Relaxed structures: ScInAl2N4

Biaxial strain was applied to ScInAl2N4 in the (0001) plane. Positive strain is tensile. The atoms and the rest of the lattice relaxed, so that the only stress is the imposed one.

ScInAl2N4 (R3m), relaxed in r2SCAN (VASP):
{"group": "R3m", "cell": {"a": 3.061, "c": 30.063}, "sites": [["Al", "3a", 0, 0, 0.4975], ["Al", "3a", 0, 0, 0.7539], ["In", "3a", 0, 0, 0.0024], ["N", "3a", 0, 0, 0.1259], ["N", "3a", 0, 0, 0.3841], ["N", "3a", 0, 0, 0.6223], ["N", "3a", 0, 0, 0.8683], ["Sc", "3a", 0, 0, 0.2458]]}

ScInAl2N4 (R3m), relaxed in LDA (VASP):
{"group": "R3m", "cell": {"a": 3.035, "c": 29.757}, "sites": [["Al", "3a", 0, 0, 0.2462], ["Al", "3a", 0, 0, 0.5022], ["In", "3a", 0, 0, 0.998], ["N", "3a", 0, 0, 0.1313], ["N", "3a", 0, 0, 0.3781], ["N", "3a", 0, 0, 0.6161], ["N", "3a", 0, 0, 0.874], ["Sc", "3a", 0, 0, 0.7542]]}

ScInAl2N4 (R3m), relaxed in GAM (VASP):
{"group": "R3m", "cell": {"a": 3.089, "c": 30.312}, "sites": [["Al", "3a", 0, 0, 0.246], ["Al", "3a", 0, 0, 0.5026], ["In", "3a", 0, 0, 0.9978], ["N", "3a", 0, 0, 0.1315], ["N", "3a", 0, 0, 0.3784], ["N", "3a", 0, 0, 0.6153], ["N", "3a", 0, 0, 0.874], ["Sc", "3a", 0, 0, 0.7546]]}

ScInAl2N4 (R3m), +0.5% biaxial strain in the (0001) plane, relaxed in r2SCAN (VASP):
{"group": "R3m", "cell": {"a": 3.076, "c": 30.01}, "sites": [["Al", "3a", 0, 0, 0.4975], ["Al", "3a", 0, 0, 0.7539], ["In", "3a", 0, 0, 0.0023], ["N", "3a", 0, 0, 0.1259], ["N", "3a", 0, 0, 0.384], ["N", "3a", 0, 0, 0.6223], ["N", "3a", 0, 0, 0.8684], ["Sc", "3a", 0, 0, 0.2458]]}

ScInAl2N4 (R3m), +0.5% biaxial strain in the (0001) plane, relaxed in PBEsol (Quantum ESPRESSO):
{"group": "R3m", "cell": {"a": 3.071, "c": 29.887}, "sites": [["Al", "3a", 0, 0, 0.4979], ["Al", "3a", 0, 0, 0.7537], ["In", "3a", 0, 0, 0.0019], ["N", "3a", 0, 0, 0.126], ["N", "3a", 0, 0, 0.3836], ["N", "3a", 0, 0, 0.6219], ["N", "3a", 0, 0, 0.869], ["Sc", "3a", 0, 0, 0.2459]]}

ScInAl2N4 (R3m), +0.5% biaxial strain in the (0001) plane, relaxed in GAM (VASP):
{"group": "R3m", "cell": {"a": 3.105, "c": 30.257}, "sites": [["Al", "3a", 0, 0, 0.246], ["Al", "3a", 0, 0, 0.5026], ["In", "3a", 0, 0, 0.9978], ["N", "3a", 0, 0, 0.1314], ["N", "3a", 0, 0, 0.3783], ["N", "3a", 0, 0, 0.6153], ["N", "3a", 0, 0, 0.8739], ["Sc", "3a", 0, 0, 0.7546]]}

ScInAl2N4 (R3m), +1% biaxial strain in the (0001) plane, relaxed in r2SCAN (VASP):
{"group": "R3m", "cell": {"a": 3.091, "c": 29.957}, "sites": [["Al", "3a", 0, 0, 0.2462], ["Al", "3a", 0, 0, 0.5025], ["In", "3a", 0, 0, 0.9977], ["N", "3a", 0, 0, 0.1316], ["N", "3a", 0, 0, 0.3777], ["N", "3a", 0, 0, 0.616], ["N", "3a", 0, 0, 0.8741], ["Sc", "3a", 0, 0, 0.7542]]}

ScInAl2N4 (R3m), +1% biaxial strain in the (0001) plane, relaxed in PBEsol (Quantum ESPRESSO):
{"group": "R3m", "cell": {"a": 3.086, "c": 29.83}, "sites": [["Al", "3a", 0, 0, 0.2463], ["Al", "3a", 0, 0, 0.5021], ["In", "3a", 0, 0, 0.9981], ["N", "3a", 0, 0, 0.1309], ["N", "3a", 0, 0, 0.3781], ["N", "3a", 0, 0, 0.6164], ["N", "3a", 0, 0, 0.874], ["Sc", "3a", 0, 0, 0.754]]}

ScInAl2N4 (R3m), +1% biaxial strain in the (0001) plane, relaxed in GAM (VASP):
{"group": "R3m", "cell": {"a": 3.12, "c": 30.202}, "sites": [["Al", "3a", 0, 0, 0.4974], ["Al", "3a", 0, 0, 0.7539], ["In", "3a", 0, 0, 0.0021], ["N", "3a", 0, 0, 0.1261], ["N", "3a", 0, 0, 0.3846], ["N", "3a", 0, 0, 0.6217], ["N", "3a", 0, 0, 0.8687], ["Sc", "3a", 0, 0, 0.2454]]}

ScInAl2N4 (R3m), +1.5% biaxial strain in the (0001) plane, relaxed in r2SCAN (VASP):
{"group": "R3m", "cell": {"a": 3.107, "c": 29.905}, "sites": [["Al", "3a", 0, 0, 0.4976], ["Al", "3a", 0, 0, 0.7538], ["In", "3a", 0, 0, 0.0022], ["N", "3a", 0, 0, 0.1259], ["N", "3a", 0, 0, 0.3839], ["N", "3a", 0, 0, 0.6223], ["N", "3a", 0, 0, 0.8685], ["Sc", "3a", 0, 0, 0.2458]]}

ScInAl2N4 (R3m), +1.5% biaxial strain in the (0001) plane, relaxed in PBEsol (Quantum ESPRESSO):
{"group": "R3m", "cell": {"a": 3.102, "c": 29.772}, "sites": [["Al", "3a", 0, 0, 0.4979], ["Al", "3a", 0, 0, 0.7536], ["In", "3a", 0, 0, 0.0018], ["N", "3a", 0, 0, 0.126], ["N", "3a", 0, 0, 0.3835], ["N", "3a", 0, 0, 0.6219], ["N", "3a", 0, 0, 0.8692], ["Sc", "3a", 0, 0, 0.246]]}

ScInAl2N4 (R3m), +1.5% biaxial strain in the (0001) plane, relaxed in LDA (VASP):
{"group": "R3m", "cell": {"a": 3.081, "c": 29.576}, "sites": [["Al", "3a", 0, 0, 0.4979], ["Al", "3a", 0, 0, 0.7537], ["In", "3a", 0, 0, 0.0019], ["N", "3a", 0, 0, 0.126], ["N", "3a", 0, 0, 0.3837], ["N", "3a", 0, 0, 0.6219], ["N", "3a", 0, 0, 0.869], ["Sc", "3a", 0, 0, 0.2459]]}

ScInAl2N4 (R3m), +1.5% biaxial strain in the (0001) plane, relaxed in GAM (VASP):
{"group": "R3m", "cell": {"a": 3.136, "c": 30.148}, "sites": [["Al", "3a", 0, 0, 0.4974], ["Al", "3a", 0, 0, 0.7539], ["In", "3a", 0, 0, 0.0021], ["N", "3a", 0, 0, 0.1261], ["N", "3a", 0, 0, 0.3846], ["N", "3a", 0, 0, 0.6217], ["N", "3a", 0, 0, 0.8688], ["Sc", "3a", 0, 0, 0.2454]]}

ScInAl2N4 (R3m), +1.5% biaxial strain in the (0001) plane, other dimensions held, relaxed in r2SCAN (VASP):
{"group": "R3m", "cell": {"a": 3.107, "c": 30.064}, "sites": [["Al", "3a", 0, 0, 0.4976], ["Al", "3a", 0, 0, 0.7538], ["In", "3a", 0, 0, 0.0022], ["N", "3a", 0, 0, 0.1259], ["N", "3a", 0, 0, 0.3839], ["N", "3a", 0, 0, 0.6223], ["N", "3a", 0, 0, 0.8685], ["Sc", "3a", 0, 0, 0.2459]]}

ScInAl2N4 (R3m), +1.5% biaxial strain in the (0001) plane, other dimensions held, relaxed in PBEsol (Quantum ESPRESSO):
{"group": "R3m", "cell": {"a": 3.102, "c": 29.945}, "sites": [["Al", "3a", 0, 0, 0.4979], ["Al", "3a", 0, 0, 0.7536], ["In", "3a", 0, 0, 0.0019], ["N", "3a", 0, 0, 0.126], ["N", "3a", 0, 0, 0.3835], ["N", "3a", 0, 0, 0.6219], ["N", "3a", 0, 0, 0.8692], ["Sc", "3a", 0, 0, 0.246]]}

ScInAl2N4 (R3m), +1.5% biaxial strain in the (0001) plane, other dimensions held, relaxed in GAM (VASP):
{"group": "R3m", "cell": {"a": 3.136, "c": 30.313}, "sites": [["Al", "3a", 0, 0, 0.4974], ["Al", "3a", 0, 0, 0.7539], ["In", "3a", 0, 0, 0.0021], ["N", "3a", 0, 0, 0.1261], ["N", "3a", 0, 0, 0.3846], ["N", "3a", 0, 0, 0.6217], ["N", "3a", 0, 0, 0.8688], ["Sc", "3a", 0, 0, 0.2454]]}
